Relaxed structures: PbZrO3

Biaxial strain was applied to PbZrO3 in the (001) plane. Positive strain is tensile. The atoms and the rest of the lattice relaxed, so that the only stress is the imposed one.

PbZrO3 (Amm2), -2.4% biaxial strain in the (001) plane, relaxed in PBE (Quantum ESPRESSO):
{"group": "Amm2", "cell": {"a": 4.063, "b": 5.782, "c": 6.223}, "sites": [["O", "2a", 0, 0, 0.5639], ["O", "4e", 0.5, 0.2374, 0.7948], ["Pb", "2a", 0, 0, 0.947], ["Zr", "2b", 0.5, 0, 0.5066]]}

PbZrO3 (Amm2), -1.2% biaxial strain in the (001) plane, relaxed in PBE (Quantum ESPRESSO):
{"group": "Amm2", "cell": {"a": 4.113, "b": 5.853, "c": 6.151}, "sites": [["O", "2a", 0, 0, 0.5607], ["O", "4e", 0.5, 0.2366, 0.7958], ["Pb", "2a", 0, 0, 0.9475], ["Zr", "2b", 0.5, 0, 0.5073]]}

PbZrO3 (Amm2), +1.2% biaxial strain in the (001) plane, relaxed in PBE (Quantum ESPRESSO):
{"group": "Amm2", "cell": {"a": 4.213, "b": 5.996, "c": 6.016}, "sites": [["O", "2a", 0, 0, 0.555], ["O", "4e", 0.5, 0.2352, 0.7977], ["Pb", "2a", 0, 0, 0.9483], ["Zr", "2b", 0.5, 0, 0.5084]]}

PbZrO3 (Amm2), +2.4% biaxial strain in the (001) plane, relaxed in PBE (Quantum ESPRESSO):
{"group": "Amm2", "cell": {"a": 4.263, "b": 6.067, "c": 5.953}, "sites": [["O", "2a", 0, 0, 0.5527], ["O", "4e", 0.5, 0.2347, 0.7984], ["Pb", "2a", 0, 0, 0.9487], ["Zr", "2b", 0.5, 0, 0.5088]]}

PbZrO3 (Amm2), +2.4% biaxial strain in the (001) plane, other dimensions held, relaxed in PBE (Quantum ESPRESSO):
{"group": "Amm2", "cell": {"a": 4.263, "b": 6.067, "c": 6.082}, "sites": [["O", "2a", 0, 0, 0.5558], ["O", "4e", 0.5, 0.2365, 0.8006], ["Pb", "2a", 0, 0, 0.9423], ["Zr", "2b", 0.5, 0, 0.5078]]}
